Relaxed structures: WN

In WN, one W atom in 18 was replaced by Zr, Ag or Cd. All runs used one cell of 36 atoms, in which the atoms and the lattice relaxed.

WN (started in P-6m2), relaxed in r2SCAN+SOC:
{"group": "P3m1", "cell": {"a": 2.855, "c": 2.886}, "sites": [["N", "1c", "2/3", "1/3", 0.5001], ["W", "1a", 0, 0, 0.9999]]}

Zr substituting for W in WN (P-6m2), 1 in 18, relaxed in r2SCAN:
{"group": "R3m", "cell": {"a": 8.597, "c": 17.346}, "sites": [["N", "9b", 0.106, 0.553, 0.7506], ["N", "9b", 0.1061, 0.553, 0.5811], ["N", "9b", 0.1104, 0.2207, 0.2478], ["N", "9b", 0.1104, 0.2209, 0.4201], ["N", "9b", 0.111, 0.5555, 0.2509], ["N", "9b", 0.111, 0.2221, 0.7498], ["W", "3a", 0, 0, 0.1661], ["W", "3a", 0, 0, 0.3338], ["W", "3a", 0, 0, 0.5016], ["W", "3a", 0, 0, 0.6667], ["W", "3a", 0, 0, 0.8327], ["W", "18c", 0.0003, 0.3336, 0.1665], ["W", "18c", 0.0018, 0.3399, 0.9999], ["Zr", "3a", 0, 0, 0.9994]]}

Zr substituting for W in WN (P-6m2), 1 in 18, relaxed in PBEsol:
{"group": "R3m", "cell": {"a": 8.569, "c": 17.236}, "sites": [["N", "9b", 0.1061, 0.5531, 0.7507], ["N", "9b", 0.1063, 0.5531, 0.5813], ["N", "9b", 0.1106, 0.2211, 0.2484], ["N", "9b", 0.1106, 0.2212, 0.4191], ["N", "9b", 0.1111, 0.2221, 0.7499], ["N", "9b", 0.1111, 0.2222, 0.5842], ["W", "3a", 0, 0, 0.1665], ["W", "3a", 0, 0, 0.3337], ["W", "3a", 0, 0, 0.5009], ["W", "3a", 0, 0, 0.6666], ["W", "3a", 0, 0, 0.8327], ["W", "18c", 0.0003, 0.3337, 0.1666], ["W", "18c", 0.0012, 0.3383, 0.9999], ["Zr", "3a", 0, 0, 0.9996]]}

Zr substituting for W in WN (P-6m2), 1 in 18, relaxed in r2SCAN+SOC:
{"group": "R3m", "cell": {"a": 8.601, "c": 17.338}, "sites": [["N", "9b", 0.106, 0.553, 0.4172], ["N", "9b", 0.1061, 0.553, 0.2479], ["N", "9b", 0.1104, 0.2209, 0.0866], ["N", "9b", 0.1106, 0.2212, 0.9145], ["N", "9b", 0.1108, 0.5554, 0.9174], ["N", "9b", 0.1109, 0.2218, 0.4164], ["W", "3a", 0, 0, 0.0003], ["W", "3a", 0, 0, 0.1682], ["W", "3a", 0, 0, 0.3332], ["W", "3a", 0, 0, 0.4994], ["W", "3a", 0, 0, 0.8328], ["W", "18c", 0.0002, 0.3335, 0.8333], ["W", "18c", 0.0018, 0.3399, 0.6667], ["Zr", "3a", 0, 0, 0.6661]]}

Zr substituting for W in WN (P-6m2), 1 in 18, relaxed in HSE06 (doubtful: this method may have relaxed the cell to another structure than the given one):
{"group": "R3m", "cell": {"a": 8.543, "c": 17.383}, "sites": [["N", "9b", 0.1039, 0.5519, 0.4153], ["N", "9b", 0.106, 0.553, 0.2479], ["N", "9b", 0.1093, 0.5547, 0.0862], ["N", "9b", 0.1101, 0.2202, 0.089], ["N", "9b", 0.1109, 0.2217, 0.2528], ["N", "9b", 0.111, 0.2219, 0.9091], ["W", "3a", 0, 0, 0.0103], ["W", "3a", 0, 0, 0.1741], ["W", "3a", 0, 0, 0.3385], ["W", "3a", 0, 0, 0.5017], ["W", "3a", 0, 0, 0.8341], ["W", "18c", 0, 0.3322, 0.1649], ["W", "18c", 0.0059, 0.3461, 0.6641], ["Zr", "3a", 0, 0, 0.667]]}

Ag substituting for W in WN (P-6m2), 1 in 18, relaxed in r2SCAN:
{"group": "R3m", "cell": {"a": 8.584, "c": 17.495}, "sites": [["Ag", "3a", 0, 0, 0.6639], ["N", "9b", 0.097, 0.5485, 0.4224], ["N", "9b", 0.1004, 0.5502, 0.2407], ["N", "9b", 0.1076, 0.5538, 0.919], ["N", "9b", 0.1087, 0.2174, 0.9109], ["N", "9b", 0.1104, 0.5552, 0.0821], ["N", "9b", 0.111, 0.2219, 0.0925], ["W", "3a", 0, 0, 0.1678], ["W", "3a", 0, 0, 0.3316], ["W", "3a", 0, 0, 0.4991], ["W", "3a", 0, 0, 0.8257], ["W", "3a", 0, 0, 0.9896], ["W", "18c", 0.0001, 0.3322, 0.1678], ["W", "18c", 0.0043, 0.3474, 0.6688]]}

Ag substituting for W in WN (P-6m2), 1 in 18, relaxed in PBEsol:
{"group": "R3m", "cell": {"a": 8.561, "c": 17.306}, "sites": [["Ag", "3a", 0, 0, 0.6645], ["N", "9b", 0.0981, 0.549, 0.4227], ["N", "9b", 0.1007, 0.5503, 0.2412], ["N", "9b", 0.109, 0.2181, 0.9139], ["N", "9b", 0.1093, 0.5546, 0.9191], ["N", "9b", 0.11, 0.555, 0.0817], ["N", "9b", 0.1101, 0.2202, 0.0886], ["W", "3a", 0, 0, 0.1666], ["W", "3a", 0, 0, 0.332], ["W", "3a", 0, 0, 0.4992], ["W", "3a", 0, 0, 0.8275], ["W", "3a", 0, 0, 0.994], ["W", "18c", 0.0017, 0.3418, 0.6681], ["W", "18c", 0.0022, 0.3352, 0.8344]]}

Ag substituting for W in WN (P-6m2), 1 in 18, relaxed in r2SCAN+SOC:
{"group": "R3m", "cell": {"a": 8.585, "c": 17.484}, "sites": [["Ag", "3a", 0, 0, 0.9971], ["N", "9b", 0.0974, 0.5487, 0.7558], ["N", "9b", 0.1003, 0.5502, 0.574], ["N", "9b", 0.1076, 0.5538, 0.2524], ["N", "9b", 0.1089, 0.2178, 0.2444], ["N", "9b", 0.1103, 0.5551, 0.4155], ["N", "9b", 0.1109, 0.2217, 0.4257], ["W", "3a", 0, 0, 0.1593], ["W", "3a", 0, 0, 0.3231], ["W", "3a", 0, 0, 0.5012], ["W", "3a", 0, 0, 0.665], ["W", "3a", 0, 0, 0.8324], ["W", "18c", 0.0001, 0.3322, 0.5011], ["W", "18c", 0.0045, 0.347, 0.0021]]}

Ag substituting for W in WN (P-6m2), 1 in 18, relaxed in HSE06:
{"group": "R3m", "cell": {"a": 8.547, "c": 17.416}, "sites": [["Ag", "3a", 0, 0, 0.9972], ["N", "9b", 0.0964, 0.5482, 0.7556], ["N", "9b", 0.1002, 0.5501, 0.5741], ["N", "9b", 0.1075, 0.5537, 0.2521], ["N", "9b", 0.1084, 0.2167, 0.2435], ["N", "9b", 0.1102, 0.5551, 0.4157], ["N", "9b", 0.1103, 0.5551, 0.0935], ["W", "3a", 0, 0, 0.1585], ["W", "3a", 0, 0, 0.3218], ["W", "3a", 0, 0, 0.5012], ["W", "3a", 0, 0, 0.6649], ["W", "3a", 0, 0, 0.8325], ["W", "18c", 0.0003, 0.3325, 0.5012], ["W", "18c", 0.0051, 0.3487, 0.0021]]}

Cd substituting for W in WN (P-6m2), 1 in 18, relaxed in r2SCAN:
{"group": "R3m", "cell": {"a": 8.584, "c": 17.579}, "sites": [["Cd", "3a", 0, 0, 0.9964], ["N", "9b", 0.1005, 0.5503, 0.7554], ["N", "9b", 0.1034, 0.5517, 0.5741], ["N", "9b", 0.1059, 0.553, 0.2505], ["N", "9b", 0.11, 0.2199, 0.2444], ["N", "9b", 0.1107, 0.2214, 0.7484], ["N", "9b", 0.1108, 0.2216, 0.4274], ["W", "3a", 0, 0, 0.1609], ["W", "3a", 0, 0, 0.3223], ["W", "3a", 0, 0, 0.5018], ["W", "3a", 0, 0, 0.6621], ["W", "3a", 0, 0, 0.8303], ["W", "18c", 0.0001, 0.334, 0.1678], ["W", "18c", 0.0045, 0.3501, 0.0031]]}

Cd substituting for W in WN (P-6m2), 1 in 18, relaxed in PBEsol:
{"group": "R3m", "cell": {"a": 8.558, "c": 17.399}, "sites": [["Cd", "3a", 0, 0, 0.997], ["N", "9b", 0.1006, 0.5503, 0.7553], ["N", "9b", 0.1027, 0.5514, 0.5748], ["N", "9b", 0.1076, 0.5538, 0.2513], ["N", "9b", 0.1098, 0.2197, 0.2464], ["N", "9b", 0.1102, 0.2205, 0.4242], ["N", "9b", 0.111, 0.222, 0.748], ["W", "3a", 0, 0, 0.1621], ["W", "3a", 0, 0, 0.3257], ["W", "3a", 0, 0, 0.5006], ["W", "3a", 0, 0, 0.663], ["W", "3a", 0, 0, 0.8306], ["W", "18c", 0.0002, 0.3322, 0.5011], ["W", "18c", 0.0026, 0.3453, 0.0023]]}

Cd substituting for W in WN (P-6m2), 1 in 18, relaxed in r2SCAN+SOC:
{"group": "R3m", "cell": {"a": 8.586, "c": 17.568}, "sites": [["Cd", "3a", 0, 0, 0.6631], ["N", "9b", 0.1007, 0.5503, 0.4219], ["N", "9b", 0.1032, 0.5516, 0.2409], ["N", "9b", 0.1059, 0.553, 0.9173], ["N", "9b", 0.1102, 0.2205, 0.9111], ["N", "9b", 0.1107, 0.2214, 0.0941], ["N", "9b", 0.1107, 0.2215, 0.4151], ["W", "3a", 0, 0, 0.1687], ["W", "3a", 0, 0, 0.3291], ["W", "3a", 0, 0, 0.4972], ["W", "3a", 0, 0, 0.8276], ["W", "3a", 0, 0, 0.9886], ["W", "18c", 0, 0.3339, 0.8344], ["W", "18c", 0.0048, 0.35, 0.6697]]}

Cd substituting for W in WN (P-6m2), 1 in 18, relaxed in HSE12s:
{"group": "R3m", "cell": {"a": 8.525, "c": 17.434}, "sites": [["Cd", "3a", 0, 0, 0.9965], ["N", "9b", 0.1003, 0.5501, 0.7551], ["N", "9b", 0.1029, 0.5515, 0.5746], ["N", "9b", 0.1059, 0.5529, 0.2501], ["N", "9b", 0.1098, 0.2197, 0.2439], ["N", "9b", 0.1107, 0.2214, 0.7487], ["N", "9b", 0.111, 0.5555, 0.0946], ["W", "3a", 0, 0, 0.1607], ["W", "3a", 0, 0, 0.3217], ["W", "3a", 0, 0, 0.502], ["W", "3a", 0, 0, 0.6624], ["W", "3a", 0, 0, 0.8305], ["W", "18c", 0.0006, 0.3335, 0.5012], ["W", "18c", 0.0052, 0.351, 0.0029]]}

Cd substituting for W in WN (P-6m2), 1 in 18, relaxed in HSE06:
{"group": "R3m", "cell": {"a": 8.546, "c": 17.5}, "sites": [["Cd", "3a", 0, 0, 0.663], ["N", "9b", 0.1003, 0.5502, 0.422], ["N", "9b", 0.1033, 0.5516, 0.241], ["N", "9b", 0.1055, 0.5528, 0.9166], ["N", "9b", 0.1099, 0.2197, 0.9107], ["N", "9b", 0.1106, 0.2212, 0.4152], ["N", "9b", 0.1111, 0.5555, 0.7614], ["W", "3a", 0, 0, 0.1685], ["W", "3a", 0, 0, 0.3283], ["W", "3a", 0, 0, 0.4969], ["W", "3a", 0, 0, 0.8273], ["W", "3a", 0, 0, 0.9882], ["W", "18c", 0.0006, 0.3335, 0.1679], ["W", "18c", 0.005, 0.3511, 0.6699]]}
